Relaxed structures: AlGaB4N6

Biaxial strain was applied to AlGaB4N6 in the (001) plane. Positive strain is tensile. Indices refer to the conventional cell of the ordered crystal (Pm). On the hexagonal axes of the simpler crystal in which Ga and Al aren't told apart, (001) is of the type {0001}. The atoms and the rest of the lattice relaxed, so that the only stress is the imposed one.

AlGaB4N6 (Pm), -1% biaxial strain in the (001) plane, relaxed in r2SCAN (VASP):
{"group": "Pm", "cell": {"a": 4.734, "b": 2.738, "c": 6.848, "beta": 90.05}, "sites": [["Al", "1b", 0.1668, 0.5, 0.3351], ["B", "1a", 0.0008, 0, 0.9791], ["B", "1a", 0.3323, 0, 0.6747], ["B", "1b", 0.4992, 0.5, 0.977], ["B", "1b", 0.8335, 0.5, 0.6767], ["Ga", "1a", 0.6669, 0, 0.33], ["N", "1a", 0.0009, 0, 0.755], ["N", "1a", 0.3264, 0, 0.4531], ["N", "1a", 0.6669, 0, 0.0503], ["N", "1b", 0.1667, 0.5, 0.0586], ["N", "1b", 0.4988, 0.5, 0.753], ["N", "1b", 0.8407, 0.5, 0.4574]]}

AlGaB4N6 (Pm), -1% biaxial strain in the (001) plane, relaxed in PBEsol (VASP):
{"group": "Pm", "cell": {"a": 4.714, "b": 2.729, "c": 6.856, "beta": 90.09}, "sites": [["Al", "1b", 0.1667, 0.5, 0.3341], ["B", "1a", 0.0009, 0, 0.979], ["B", "1a", 0.3325, 0, 0.6756], ["B", "1b", 0.4993, 0.5, 0.9773], ["B", "1b", 0.8332, 0.5, 0.6775], ["Ga", "1a", 0.6668, 0, 0.3293], ["N", "1a", 0.0007, 0, 0.7547], ["N", "1a", 0.327, 0, 0.4544], ["N", "1a", 0.6671, 0, 0.0497], ["N", "1b", 0.1669, 0.5, 0.0568], ["N", "1b", 0.4991, 0.5, 0.7532], ["N", "1b", 0.8398, 0.5, 0.4583]]}

AlGaB4N6 (Pm), -2% biaxial strain in the (001) plane, relaxed in r2SCAN (VASP):
{"group": "Pm", "cell": {"a": 4.687, "b": 2.71, "c": 6.867, "beta": 90.08}, "sites": [["Al", "1b", 0.1665, 0.5, 0.3345], ["B", "1a", 0.0011, 0, 0.979], ["B", "1a", 0.3325, 0, 0.675], ["B", "1b", 0.4992, 0.5, 0.9769], ["B", "1b", 0.8334, 0.5, 0.677], ["Ga", "1a", 0.6666, 0, 0.3288], ["N", "1a", 0.001, 0, 0.7551], ["N", "1a", 0.3263, 0, 0.4539], ["N", "1a", 0.6671, 0, 0.05], ["N", "1b", 0.1669, 0.5, 0.0584], ["N", "1b", 0.4989, 0.5, 0.7532], ["N", "1b", 0.8405, 0.5, 0.4583]]}

AlGaB4N6 (Pm), -2% biaxial strain in the (001) plane, relaxed in PBEsol (VASP):
{"group": "Pm", "cell": {"a": 4.667, "b": 2.702, "c": 6.875, "beta": 90.14}, "sites": [["Al", "1b", 0.1662, 0.5, 0.3334], ["B", "1a", 0.0013, 0, 0.9787], ["B", "1a", 0.3326, 0, 0.6758], ["B", "1b", 0.4995, 0.5, 0.9771], ["B", "1b", 0.833, 0.5, 0.6777], ["Ga", "1a", 0.6665, 0, 0.3282], ["N", "1a", 0.0007, 0, 0.7549], ["N", "1a", 0.3268, 0, 0.4553], ["N", "1a", 0.6675, 0, 0.0495], ["N", "1b", 0.1673, 0.5, 0.0566], ["N", "1b", 0.4991, 0.5, 0.7534], ["N", "1b", 0.8395, 0.5, 0.4593]]}

AlGaB4N6 (Pm), -3% biaxial strain in the (001) plane, relaxed in r2SCAN (VASP):
{"group": "Pm", "cell": {"a": 4.639, "b": 2.682, "c": 6.885, "beta": 90.09}, "sites": [["Al", "1b", 0.1663, 0.5, 0.3339], ["B", "1a", 0.0013, 0, 0.9788], ["B", "1a", 0.3326, 0, 0.6752], ["B", "1b", 0.4992, 0.5, 0.9767], ["B", "1b", 0.8332, 0.5, 0.6773], ["Ga", "1a", 0.6666, 0, 0.3276], ["N", "1a", 0.001, 0, 0.7552], ["N", "1a", 0.3264, 0, 0.4547], ["N", "1a", 0.6672, 0, 0.0497], ["N", "1b", 0.167, 0.5, 0.0583], ["N", "1b", 0.4988, 0.5, 0.7534], ["N", "1b", 0.8403, 0.5, 0.4592]]}

AlGaB4N6 (Pm), -3% biaxial strain in the (001) plane, relaxed in PBEsol (VASP):
{"group": "Pm", "cell": {"a": 4.619, "b": 2.674, "c": 6.895, "beta": 90.13}, "sites": [["Al", "1b", 0.1663, 0.5, 0.3328], ["B", "1a", 0.0013, 0, 0.9785], ["B", "1a", 0.3327, 0, 0.676], ["B", "1b", 0.4993, 0.5, 0.9769], ["B", "1b", 0.8328, 0.5, 0.6779], ["Ga", "1a", 0.6667, 0, 0.327], ["N", "1a", 0.0007, 0, 0.755], ["N", "1a", 0.3271, 0, 0.4562], ["N", "1a", 0.6673, 0, 0.0492], ["N", "1b", 0.1671, 0.5, 0.0565], ["N", "1b", 0.499, 0.5, 0.7537], ["N", "1b", 0.8396, 0.5, 0.4602]]}

AlGaB4N6 (Pm), -3% biaxial strain in the (001) plane, other dimensions held, relaxed in r2SCAN (VASP):
{"group": "Pm", "cell": {"a": 4.639, "b": 2.682, "c": 6.833, "beta": 90.01}, "sites": [["Al", "1b", 0.1667, 0.5, 0.6663], ["B", "1a", 0.0011, 0, 0.0209], ["B", "1a", 0.3326, 0, 0.3247], ["B", "1b", 0.499, 0.5, 0.023], ["B", "1b", 0.8333, 0.5, 0.3225], ["Ga", "1a", 0.6669, 0, 0.6722], ["N", "1a", 0.001, 0, 0.2448], ["N", "1a", 0.3264, 0, 0.5456], ["N", "1a", 0.667, 0, 0.9503], ["N", "1b", 0.1668, 0.5, 0.9417], ["N", "1b", 0.4988, 0.5, 0.2467], ["N", "1b", 0.8405, 0.5, 0.5411]]}

AlGaB4N6 (Pm), -3% biaxial strain in the (001) plane, other dimensions held, relaxed in PBEsol (VASP):
{"group": "Pm", "cell": {"a": 4.619, "b": 2.674, "c": 6.837, "beta": 90.08}, "sites": [["Al", "1b", 0.1666, 0.5, 0.3326], ["B", "1a", 0.0011, 0, 0.9789], ["B", "1a", 0.3327, 0, 0.6761], ["B", "1b", 0.4991, 0.5, 0.9772], ["B", "1b", 0.8329, 0.5, 0.6782], ["Ga", "1a", 0.667, 0, 0.3271], ["N", "1a", 0.0007, 0, 0.755], ["N", "1a", 0.3271, 0, 0.4557], ["N", "1a", 0.6671, 0, 0.0492], ["N", "1b", 0.1669, 0.5, 0.0566], ["N", "1b", 0.4989, 0.5, 0.7535], ["N", "1b", 0.8398, 0.5, 0.4598]]}
